Relaxed structures: MgBe2As2

In MgBe2As2, every Mg atom was replaced by Ca, Cu or Hg. Each began in the structure of MgBe2As2, and the atoms and the lattice relaxed within its symmetry.

CaBe2As2 (P-3m1), relaxed in LDA (VASP):
{"group": "P-3m1", "cell": {"a": 3.816, "c": 6.659}, "sites": [["As", "2d", "1/3", "2/3", 0.2787], ["Be", "2d", "1/3", "2/3", 0.6253], ["Ca", "1a", 0, 0, 0]]}
